Relaxed structures: LiAsO3

In LiAsO3, a fraction x of the As atoms was replaced by Sb. Every composition used one cell of 10 atoms with 2 of these sites, and the atoms and the lattice relaxed.

Li2SbAsO6 (R3), relaxed in PBEsol (VASP):
{"group": "R3", "cell": {"a": 5.046, "c": 14.286}, "sites": [["As", "3a", 0, 0, 0.6609], ["Li", "3a", 0, 0, 0.1277], ["Li", "3a", 0, 0, 0.8645], ["O", "9b", 0.0434, 0.7011, 0.2589], ["O", "9b", 0.0471, 0.3657, 0.4094], ["Sb", "3a", 0, 0, 0.3419]]}
